Orthorhombic Sn3Si2 from first principles

The starting structure is that of Sn (Fd-3m), with 2/5 of the Sn replaced by Si in one ordered arrangement.

The geometry is from r2SCAN (500 eV cutoff) under symmetry constraints. Values from the hybrid HSE06 and PBEsol follow a separate relaxation.

Computing times, on virtual CPUs of a shared AMD EPYC server
Method | k-points | One run
r2SCAN | 7×7×7 | 98 s on 1 CPU
PBEsol | 7×7×7 | 67 s on 1 CPU
r2SCAN (second run) | 7×7×7 | 60 s on 1 CPU
HSE06 | 7×7×7 | 95 s on 16 CPUs
One run is the wall time to compute the 10-atom cell from scratch, at fixed geometry with those k-points, plus any analysis of its bands, orbitals and charges, which differs between methods.

The hardness isn't simulated, but is estimated as 0.151 times the shear modulus, by Teter's empirical rule. In tests on known covalent crystals, that was typically within 20% of the measured hardness, and at times 50% off. It leaves out the hardening of real samples by alloying, dopants and other defects. HSE06 tends to make a metal's bands too wide and its moments too large, so a GGA is often nearer to measurement. The density of states is a broadened average over interpolated bands, and can be 20% or more from the value at the Fermi level itself.

data_Sn3Si2
_symmetry_space_group_name_H-M 'Imma'
_symmetry_Int_Tables_number 74
_cell_length_a 4.274
_cell_length_b 4.332
_cell_length_c 30.842
_cell_angle_alpha 90
_cell_angle_beta 90
_cell_angle_gamma 90
loop_
_atom_site_label
_atom_site_fract_x
_atom_site_fract_y
_atom_site_fract_z
Si1 0 0.25 0.6333
Si2 0 0.75 0.1735
Sn1 0 0.25 0.0279
Sn2 0 0.25 0.4146
Sn3 0 0.25 0.2212

At 0 K, PBEsol finds no imaginary vibration at the zone centre. In r2SCAN it is unstable against its elements.

Formation energy (eV/atom): r2SCAN gives 0.157, HSE06 gives 0.159, PBEsol gives 0.141
Volume per atom (Å³): r2SCAN gives 28.55, HSE06 gives 28.41, PBEsol gives 28.22
Bulk modulus (GPa): r2SCAN gives 57, PBEsol gives 55
Vickers hardness estimate (GPa): r2SCAN gives 5.3, PBEsol gives 4.5
Density of states within 0.4 eV of E_F (states/eV per atom): r2SCAN gives 0.09, HSE06 gives 0.04, PBEsol gives 0.13

It has no band gap in r2SCAN. It has none in HSE06 either. The tight-binding model GFN1-xTB disagrees on the Vickers hardness estimate, giving 3.1 GPa.